Relaxed structures: TaC

The outermost plane of Ta on both faces of a (110) film of TaC was replaced by Zr, Nb or Hf. The film has 12 atoms in its cell. They relaxed, at the in-plane lattice that an earlier step gave it.

A (110) film of TaC, about 9 Å thick, with Zr for the outermost Ta, relaxed in PBEsol (GPAW):
12
Lattice="3.1417 0 0 0 4.4431 0 0 0 20.8868" pbc="T T F"
Zr 1.571 2.222 6.523
C 1.571 0 6.576
Ta 0 0 8.026
C 0 2.222 8.055
Ta 1.571 2.222 9.627
C 1.571 0 9.666
C 0 2.222 11.22
Ta 0 0 11.259
C 1.571 0 12.832
Ta 1.571 2.222 12.861
C 0 2.222 14.31
Zr 0 0 14.363
